Relaxed structures: NbWTe4

In NbWTe4, every Nb atom was replaced by Ti, Sn or Ta. Each began in the structure of NbWTe4, and the atoms and the lattice relaxed within its symmetry.

TiWTe4 (P-6m2), relaxed in rev-vdW-DF2 (Quantum ESPRESSO) (doubtful):
{"group": "P-6m2", "cell": {"a": 3.635, "c": 13.868}, "sites": [["Te", "2g", 0, 0, 0.371], ["Te", "2h", "1/3", "2/3", 0.1303], ["Ti", "1a", 0, 0, 0], ["W", "1d", "1/3", "2/3", 0.5]]}

SnWTe4 (P-6m2), unstable to distortion according to a learned potential, relaxed in rev-vdW-DF2 (Quantum ESPRESSO):
{"group": "P-6m2", "cell": {"a": 3.621, "c": 14.943}, "sites": [["Sn", "1a", 0, 0, 0], ["Te", "2g", 0, 0, 0.3799], ["Te", "2h", "1/3", "2/3", 0.152], ["W", "1d", "1/3", "2/3", 0.5]]}

TiWTe4 (P-6m2), held on the lattice of NbWTe4, relaxed in rev-vdW-DF2 (Quantum ESPRESSO):
{"group": "P-6m2", "cell": {"a": 3.615, "c": 13.955}, "sites": [["Te", "2g", 0, 0, 0.3712], ["Te", "2h", "1/3", "2/3", 0.1301], ["Ti", "1a", 0, 0, 0], ["W", "1d", "1/3", "2/3", 0.5]]}
